CdZn2S2Te (Imm2)

CdZn2S2Te was derived from MgZn2S2Te (Imm2; itself made from ZnS by substitution) by replacing Mg by Cd.

How was it computed?
PBE: plane-wave DFT (VASP), gave the structure
HSE06@PBE: hybrid DFT (GPAW), at the PBE geometry
MACE-MPA-0: machine-learned potential, relaxed for itself

Computing times, on virtual CPUs of a shared server
Method | k-points | One run
PBE (VASP) | 6×6×6 | not given
r2SCAN+D3(BJ) (GPAW) | 6×6×6 | 19 min on 4 CPUs
HSE06@PBE (GPAW) | 4×4×4 | 19 min on 2 CPUs
MACE-MPA-0 | n/a | under 1 s on 1 CPU
One run is the wall time to compute the 6-atom cell from scratch, at fixed geometry with those k-points, plus any analysis of its bands, orbitals and charges, which differs between methods.

Spin-orbit coupling is left out of the properties listed below, though the crystal holds Te. The formation energy's elemental references include the S8 molecule.

Where are the atoms?
data_CdZn2S2Te
_symmetry_space_group_name_H-M 'Imm2'
_symmetry_Int_Tables_number 44
_cell_length_a 4.098
_cell_length_b 4.158
_cell_length_c 17.568
_cell_angle_alpha 90
_cell_angle_beta 90
_cell_angle_gamma 90
loop_
_atom_site_label
_atom_site_fract_x
_atom_site_fract_y
_atom_site_fract_z
Cd1 0 0 0.9854
S1 0 0.5 0.258
S2 0.5 0 0.3992
Zn1 0 0 0.3282
Zn2 0 0 0.6853
Te1 0.5 0 0.094

Cd has 2 S at 2.57 and 2 Te at 2.80 Å.

What does the calculation predict?
Property | Method and value
Band gap (eV) | PBE gives 0.50, HSE06@PBE gives 1.22
Formation energy (eV/atom) | PBE gives −0.595, MACE-MPA-0 gives −0.614
Volume per atom (Å³) | PBE gives 24.95, MACE-MPA-0 gives 24.95
Bulk modulus (GPa) | PBE gives 54, MACE-MPA-0 gives 51
Harmonic-mean electron mass (m_e) | PBE gives 0.102
Harmonic-mean hole mass (m_e) | PBE gives 0.53

In PBE the gap is indirect; the valence edge is mainly Te p; the conduction edge is mainly Zn s, S s and Cd s.

What is known of its stability?
At 0 K, PBE finds no imaginary vibration at the zone centre.